Computed properties of Ca5In4Sn (P4/mmm)

The starting structure is a calculated one from the Alexandria database (agm006115215).

The geometry is from r2SCAN (our DFT code, 500 eV cutoff) under symmetry constraints. Values from the hybrid HSE06 (our DFT code), PBEsol (our DFT code) and the machine-learned potential MACE-MPA-0 follow a separate relaxation.

Computing times, on virtual CPUs of a shared Intel Xeon server
Method | k-points | One run
r2SCAN (our DFT code) | 8×8×2 | 1.7 min on 1 CPU
r2SCAN (VASP) | 8×8×2 | not given
PBEsol (our DFT code) | 8×8×2 | 70 s on 1 CPU
r2SCAN+SOC (our DFT code) | 8×8×2 | 1.9 min on 2 CPUs
r2SCAN-L (VASP) | 8×8×2 | not given
HSE06 (our DFT code) | 8×8×2 | 78 s on 6 CPUs
MACE-MPA-0 | n/a | under 1 s on 1 CPU
One run is the wall time to compute the 10-atom cell from scratch, at fixed geometry with those k-points, plus any analysis of its bands, orbitals and charges, which differs between methods.

A machine-learned potential finds that this structure, once disturbed, distorts and gains at least 12 meV per atom. HSE06 tends to make a metal's bands too wide and its moments too large, so a GGA is often nearer to measurement. The density of states is a broadened average over interpolated bands, and can be 20% or more from the value at the Fermi level itself.

Property | Method and value
Formation energy (eV/atom) | r2SCAN gives −0.590, HSE06 gives −0.506, PBEsol gives −0.538, MACE-MPA-0 gives −0.506
Volume per atom (Å³) | r2SCAN gives 28.31, HSE06 gives 28.73, PBEsol gives 27.33, MACE-MPA-0 gives 28.88
Bulk modulus (GPa) | MACE-MPA-0 gives 32
Density of states at E_F (states/eV per atom) | r2SCAN gives 0.45, HSE06 gives 0.41, PBEsol gives 0.48

It has no band gap in r2SCAN. It has none in HSE06 either.

At 0 K, MACE-MPA-0 finds a vibration that is very soft or unstable.

The crystal is tetragonal (P4/mmm). Its primitive cell in fractional coordinates:
a, b, c = 3.86, 3.86, 19.001 Å; α, β, γ = 90°, 90°, 90°
Ca 0 0 0
Ca 0 0 0.1987
Ca 0 0 0.8013
Ca 0 0 0.3983
Ca 0 0 0.6017
In 0.5 0.5 0.101
In 0.5 0.5 0.899
In 0.5 0.5 0.2947
In 0.5 0.5 0.7053
Sn 0.5 0.5 0.5